Relaxed structures: Mo5Al3

Films of Mo5Al3 with (001) faces were cut to different thicknesses. Each has the bulk's composition, and bare surfaces. Indices refer to the conventional cell of the ordered crystal (C2/c). On the tetragonal axes of the simpler crystal in which Al and Mo aren't told apart, (001) is of the type {101}. The in-plane lattice was held at the bulk's, and all atoms relaxed.

Mo5Al3 (I4/mcm), relaxed in r2SCAN:
{"group": "I4/mcm", "cell": {"a": 9.915, "c": 4.965}, "sites": [["Al", "4a", 0, 0, 0.25], ["Al", "8h", 0.1727, 0.3273, 0.5], ["Mo", "4b", 0, 0.5, 0.25], ["Mo", "16k", 0.0717, 0.2346, 0]]}

Mo5Al3 (I4/mcm), relaxed in PBEsol:
{"group": "I4/mcm", "cell": {"a": 9.869, "c": 4.942}, "sites": [["Al", "4a", 0, 0, 0.25], ["Al", "8h", 0.1726, 0.3274, 0.5], ["Mo", "4b", 0, 0.5, 0.25], ["Mo", "16k", 0.0719, 0.235, 0]]}

The (001) surface of Mo5Al3 (I4/mcm), 4.4 Å film, relaxed in r2SCAN:
16
Lattice="7.4374 0.0004 0 -0.829 7.3911 0 0 0 16.7788" pbc="T T F"
Al 2.67 2.369 6.86
Mo 4.424 6.106 6.937
Al 5.903 1.363 6.986
Al -0.497 4.762 7.104
Mo 2.146 5.005 7.333
Mo 0.652 7.279 7.287
Mo 4.78 3.587 8.073
Mo 3.678 0.355 8.348
Mo 0.444 2.61 8.43
Mo 5.949 6.769 8.706
Mo 1.147 5.351 9.446
Mo 2.64 3.078 9.492
Al 3.789 5.594 9.675
Al 5.655 1.602 9.793
Mo 6.306 4.25 9.841
Al 1.451 0.596 9.919

The (001) surface of Mo5Al3 (I4/mcm), 4.4 Å film, relaxed in PBEsol:
16
Lattice="7.4028 0.0003 0 -0.8253 7.3566 0 0 0 16.7788" pbc="T T F"
Al 2.633 2.374 6.842
Al 5.906 1.352 6.972
Mo 4.416 6.079 6.963
Al -0.489 4.734 7.103
Mo 2.145 4.997 7.339
Mo 0.638 7.259 7.31
Mo 4.755 3.56 8.058
Mo 3.668 0.379 8.331
Mo 0.434 2.572 8.448
Mo 5.924 6.748 8.72
Mo 1.131 5.311 9.439
Mo 2.638 3.049 9.469
Al 3.766 5.574 9.676
Al 5.598 1.6 9.807
Mo 6.264 4.229 9.816
Al 1.469 0.578 9.937

The (001) surface of Mo5Al3 (I4/mcm), 6.6 Å film, relaxed in r2SCAN:
24
Lattice="7.4374 0.0004 0 -0.829 7.3911 0 0 0 18.9889" pbc="T T F"
Al 6.452 1.321 7.021
Al -0.255 4.232 7.036
Al 2.108 2.145 7.077
Mo 5.109 6.014 7.152
Mo 2.365 4.862 7.328
Mo 0.367 6.931 7.307
Mo 4.601 3.446 7.566
Mo 3.901 0.185 7.881
Mo 0.291 2.699 9.227
Mo 6.021 7.033 9.264
Al 3.763 5.64 9.439
Al 1.869 0.684 9.55
Al 5.253 1.728 9.494
Mo 1.125 5.429 9.494
Mo 3.002 3.083 9.725
Mo 5.941 4.297 9.762
Mo 3.87 0.213 11.108
Mo 7.032 1.272 11.423
Mo 2.702 4.844 11.682
Mo 0.423 6.598 11.661
Mo 2.09 2.063 11.837
Al 5.189 6.041 11.912
Al 4.714 2.875 11.968
Al 0.088 3.925 11.953

The (001) surface of Mo5Al3 (I4/mcm), 6.6 Å film, relaxed in PBEsol:
24
Lattice="7.4028 0.0003 0 -0.8253 7.3566 0 0 0 18.9889" pbc="T T F"
Al 6.428 1.299 7.03
Al -0.234 4.19 7.022
Al 2.115 2.12 7.074
Mo 5.129 5.967 7.188
Mo 2.368 4.828 7.348
Mo 0.388 6.869 7.305
Mo 4.592 3.436 7.572
Mo 3.888 0.16 7.886
Mo 0.303 2.699 9.229
Mo 5.984 6.999 9.291
Al 1.853 0.679 9.529
Al 5.23 1.722 9.494
Mo 1.114 5.398 9.494
Al 3.745 5.606 9.46
Mo 2.987 3.06 9.698
Mo 5.925 4.291 9.759
Mo 3.828 0.214 11.103
Mo 7.004 1.279 11.417
Mo 0.408 6.581 11.641
Mo 2.657 4.841 11.684
Mo 2.057 2.095 11.801
Al 5.148 6.028 11.915
Al 4.676 2.866 11.959
Al 0.064 3.923 11.967

The (001) surface of Mo5Al3 (I4/mcm), 8.8 Å film, relaxed in r2SCAN:
32
Lattice="7.4374 0.0004 0 -0.829 7.3911 0 0 0 21.199" pbc="T T F"
Al 6.275 1.306 6.95
Al 2.243 2.242 7.011
Mo 4.74 6.134 7.059
Al -0.478 4.623 7.238
Mo 2.297 4.932 7.293
Mo 0.347 7.149 7.377
Mo 4.533 3.422 7.7
Mo 3.771 0.266 8.03
Mo 0.271 2.715 8.764
Mo 6.024 6.939 9.154
Mo 1.171 5.528 9.409
Al 5.35 1.72 9.489
Al 3.812 5.545 9.477
Mo 2.986 3.061 9.617
Al 1.645 0.82 9.857
Mo 6.072 4.259 10.09
Mo 3.829 0.189 11.109
Al 0.818 3.628 11.342
Mo 6.914 1.388 11.582
Al 4.551 2.728 11.71
Al 5.26 6.294 11.722
Mo 0.463 6.311 11.79
Mo 3.048 4.9 12.045
Mo 2.193 1.733 12.435
Mo 6.129 4.182 13.169
Mo 5.367 1.026 13.499
Mo 1.287 4.69 13.822
Mo -0.663 6.907 13.906
Al 2.112 7.216 13.961
Mo 4.332 5.705 14.14
Al 0.22 2.206 14.188
Al 3.626 3.142 14.249

The (001) surface of Mo5Al3 (I4/mcm), 8.8 Å film, relaxed in PBEsol:
32
Lattice="7.4028 0.0003 0 -0.8253 7.3566 0 0 0 21.199" pbc="T T F"
Al 6.263 1.31 6.956
Al 2.231 2.23 7.013
Mo 4.722 6.104 7.08
Al -0.464 4.597 7.235
Mo 2.294 4.91 7.311
Mo 0.359 7.111 7.389
Mo 4.516 3.42 7.716
Mo 3.758 0.264 8.04
Mo 0.279 2.709 8.785
Mo 6.001 6.904 9.16
Mo 1.166 5.499 9.42
Al 5.33 1.712 9.493
Al 3.795 5.519 9.485
Mo 2.964 3.047 9.62
Al 1.642 0.811 9.853
Mo 6.046 4.245 10.093
Mo 3.809 0.182 11.106
Al 0.809 3.616 11.346
Mo 6.891 1.38 11.579
Al 4.524 2.715 11.706
Al 5.234 6.265 11.714
Mo 0.46 6.285 11.779
Mo 3.028 4.88 12.039
Mo 2.172 1.718 12.414
Mo 6.096 4.163 13.159
Mo 5.338 1.007 13.482
Mo 1.267 4.672 13.809
Mo -0.668 6.874 13.888
Al 2.09 7.186 13.964
Mo 4.307 5.68 14.119
Al 0.22 2.197 14.186
Al 3.591 3.118 14.243

The (001) surface of Mo5Al3 (I4/mcm), 11.1 Å film, relaxed in r2SCAN:
40
Lattice="7.4374 0.0004 0 -0.829 7.3911 0 0 0 23.409" pbc="T T F"
Al 6.32 1.358 6.952
Al 2.19 2.181 7.031
Mo 4.779 6.169 7.029
Al -0.512 4.591 7.264
Mo 2.285 4.9 7.276
Mo 0.297 7.12 7.364
Mo 4.462 3.431 7.639
Mo 3.796 0.239 8.009
Mo 0.303 2.755 8.848
Mo 6.005 6.958 9.181
Mo 1.166 5.489 9.422
Al 3.838 5.507 9.4
Al 5.363 1.782 9.45
Mo 2.96 3.065 9.638
Al 1.668 0.784 9.816
Mo 6.078 4.329 10.18
Mo 3.865 0.152 10.963
Al 0.791 3.649 11.502
Mo 6.985 1.362 11.561
Al 4.607 2.675 11.705
Mo 0.391 6.277 11.705
Mo 3.037 4.891 11.848
Al 5.172 6.382 11.907
Mo 2.183 1.656 12.446
Mo 6.087 4.321 13.229
Al 2.227 6.934 13.593
Mo 5.179 1.081 13.771
Al 0.07 2.226 14.009
Al 3.636 3.326 13.959
Mo -0.478 6.959 13.988
Mo 1.271 4.541 14.228
Mo 4.338 5.797 14.561
Mo 2.277 1.597 15.4
Mo 5.375 2.615 15.77
Mo 1.239 6.278 16.045
Mo 7.077 0.615 16.133
Al 6.253 5.192 16.145
Al 4.386 0.218 16.378
Mo 0.623 3.235 16.38
Al 3.108 4.23 16.457

The (001) surface of Mo5Al3 (I4/mcm), 11.1 Å film, relaxed in PBEsol:
40
Lattice="7.4028 0.0003 0 -0.8253 7.3566 0 0 0 23.409" pbc="T T F"
Al 6.297 1.351 6.964
Al 2.186 2.173 7.043
Mo 4.759 6.128 7.058
Al -0.495 4.564 7.261
Mo 2.277 4.88 7.302
Mo 0.309 7.082 7.385
Mo 4.454 3.426 7.667
Mo 3.778 0.232 8.028
Mo 0.308 2.744 8.864
Mo 5.982 6.916 9.201
Mo 1.158 5.46 9.436
Al 3.82 5.481 9.418
Al 5.343 1.767 9.461
Mo 2.94 3.048 9.648
Al 1.66 0.778 9.823
Mo 6.05 4.311 10.182
Mo 3.843 0.148 10.97
Al 0.782 3.627 11.499
Mo 6.955 1.344 11.56
Al 4.586 2.662 11.705
Mo 0.388 6.246 11.705
Mo 3.012 4.87 11.849
Al 5.143 6.346 11.91
Mo 2.17 1.644 12.439
Mo 6.061 4.301 13.227
Al 2.215 6.901 13.586
Mo 5.153 1.07 13.761
Al 3.611 3.315 13.948
Al 0.069 2.215 13.991
Mo -0.48 6.924 13.973
Mo 1.255 4.524 14.208
Mo 4.319 5.777 14.545
Mo 2.261 1.588 15.382
Mo 5.359 2.616 15.742
Mo 1.227 6.261 16.024
Mo 7.047 0.615 16.107
Al 6.217 5.182 16.148
Al 4.368 0.223 16.366
Mo 0.608 3.22 16.352
Al 3.092 4.216 16.445
